Ca2Ni9O13 (C2/m)

The starting structure is Materials Project mp-1045953.

VASP relaxed the atoms and the lattice in PBE+U, with PBE PAW potentials (O, Ca_pv, Ni_pv), a 520 eV cutoff, Gaussian smearing of 0.05 eV, U = 6.2 eV on Ni d and 8×8×2 k-points along the computed cell's own vectors. r2SCAN was run once at that geometry, with no U, from the same starting spins. The spins are collinear and spin–orbit coupling is left out, so no moment has an orbital part. An atom's moment is the part within a sphere round it, so the atoms' moments needn't add up to the cell's. In a test, such moments on V to Ni lay typically 0.2 to 0.4 μB from measured ordered moments. In a test, a search of spin orders like the one below ended with antiparallel spins for three in four known antiferromagnets, and with parallel ones for seven in eight ferromagnets.

Computing times, on virtual CPUs of a shared server
Method | k-points | Work | Runs | Total CPU time
PBE+U (VASP) | 8×8×2 | 1 cell of 24 atoms, relaxed | 10 | 72 h
r2SCAN (VASP) | 8×8×2 | 1 cell of 24 atoms, fixed geometry | 1 | 10 h
A total includes any relaxation, mostly from another method's geometry, and further runs for band edges, spin states, other properties or references, whose cells and meshes can differ.

In a metal, r2SCAN tends to overstate moments. The PBE+U formation energy is against the pure elements, each relaxed by the same method but with no U on Ni. It includes the fitted corrections of Wang et al. (2021) that the Materials Project uses: −0.687 eV for each O and −2.541 eV for each Ni. In a test on known compounds, such values lay typically 0.05 eV per atom from measured enthalpies, and over 0.18 in one case of ten. It doesn't show whether the crystal is stable against other compounds.

Net spin moment of the 24-atom cell: PBE+U gives 14.00 μB, r2SCAN gives 14.01 μB
Formation energy: PBE+U gives −1.467 eV/atom
Volume: PBE+U gives 10.11 Å³ per atom

In PBE+U the state given has parallel spins, and no gap or one of under 0.1 eV. Its spins started with sizes of 3 μB on Ni. The crystal was first relaxed from a start with parallel spins, and two other patterns of signs were then tried at that geometry. The first state is the one given. The nearest other had antiparallel spins that don't cancel, with a net moment of 0.61 μB for this cell, and lay 44 meV per atom of Ni above it. An order that wasn't tried may lie lower. The relaxation kept the symmetry of the atoms and their starting spins. Any distortions of under 0.02 Å were then averaged out.

The crystal is monoclinic, C2/m (No. 12), with a = 9.858 Å, b = 3.023 Å, c = 16.499 Å, β = 99.3°. These and the sites are of the conventional cell, and the computed one has 24 atoms.

Element | Site | Position | Spin moment in PBE+U (μB) | Spin moment in r2SCAN (μB)
O | 2a | 0, 0, 0 | −0.02 | 0.11
O | 4i | 0.1075, 0, 0.7707 | −0.21 | 0.01
O | 4i | 0.2952, 0, 0.0715 | −0.05 | 0.07
O | 4i | 0.5819, 0, 0.1417 | −0.10 | 0.08
O | 4i | 0.6283, 0, 0.3192 | −0.08 | 0.10
O | 4i | 0.3804, 0, 0.3869 | −0.02 | 0.10
O | 4i | 0.1285, 0, 0.4642 | 0.03 | 0.14
Ca | 4i | 0.2204, 0, 0.2312 | 0.02 | 0.04
Ni | 2d | 0, 1/2, 1/2 | 1.74 | 1.58
Ni | 4i | 0.6483, 0, 0.0388 | 1.60 | 1.35
Ni | 4i | 0.2461, 0, 0.5783 | 1.66 | 1.43
Ni | 4i | 0.0570, 0, 0.8796 | 1.65 | 1.36
Ni | 4i | 0.0013, 0, 0.3398 | 1.67 | 1.37